Co2AlSi (P4/mmm)

The starting structure is a calculated one from the Alexandria database (agm003168577).

Structure relaxed by r2SCAN in our DFT code. Relaxed separately: the hybrid HSE06 (our DFT code), PBEsol (our DFT code) and the machine-learned potential MACE-MPA-0.

Computing times, on virtual CPUs of a shared Intel Xeon server
Method | k-points | One run
r2SCAN (our DFT code) | 13×13×6 | 1.7 min on 1 CPU
r2SCAN (GPAW) | 13×13×6 | not given
PBEsol (our DFT code) | 13×13×6 | 69 s on 1 CPU
SCAN (VASP) | 13×13×6 | not given
HSE06 (our DFT code) | 11×11×5 | 97 s on 2 CPUs
MACE-MPA-0 | n/a | under 1 s on 1 CPU
PBEsol+DMFT (w2dynamics) | 24×24×12 | not given
One run is the wall time to compute the 4-atom cell from scratch, at fixed geometry with those k-points, plus any analysis of its bands, orbitals and charges, which differs between methods. DMFT's k-points and times are for primitive cells, which can have fewer atoms, and one run covers its bands and all the iterations of its loop.

The properties listed below are for a state with no moment on Co. HSE06 tends to make a metal's bands too wide and its moments too large, so a GGA is often nearer to measurement. The density of states is a broadened average over interpolated bands, and can be 20% or more from the value at the Fermi level itself.

Property | Method and value
Formation energy (eV/atom) | r2SCAN gives −0.479, HSE06 gives −0.361, PBEsol gives −0.640, MACE-MPA-0 gives −0.578
Volume per atom (Å³) | r2SCAN gives 10.85, HSE06 gives 10.69, PBEsol gives 10.86, MACE-MPA-0 gives 10.92
Bulk modulus (GPa) | HSE06 gives 226, PBEsol gives 211, MACE-MPA-0 gives 220
Density of states at E_F (states/eV per atom) | r2SCAN gives 0.40, HSE06 gives 0.22, PBEsol gives 0.47
Shear modulus (GPa) | HSE06 gives 133, PBEsol gives 107, MACE-MPA-0 gives 99
Debye temperature from elasticity (K) | HSE06 gives 669, PBEsol gives 604, MACE-MPA-0 gives 583

It has no band gap in r2SCAN, and the states at the Fermi level are mainly Co d. It has none in HSE06 either. Dynamical mean-field theory (PBEsol+DMFT in w2dynamics; U = 7.3 eV and J = 0.88 eV on Co d) describes the paramagnet at 600 K. Such results depend on U and J. The paramagnet is a Fermi liquid. It has a mass enhancement of 1.3 and no large unscreened d moment.

At 0 K, PBEsol finds no imaginary vibration at the zone centre.

The crystal is tetragonal (P4/mmm). Its primitive cell in JSON:
{"lattice_angstrom": [[0.0, 2.6752, 0.0], [0.0, 0.0, 2.6752], [6.0632, 0.0, 0.0]], "species": ["Al", "Si", "Co", "Co"], "fractional": [[0.5, 0.5, 0.0], [0.5, 0.5, 0.5], [0.0, 0.0, 0.2754], [0.0, 0.0, 0.7246]]}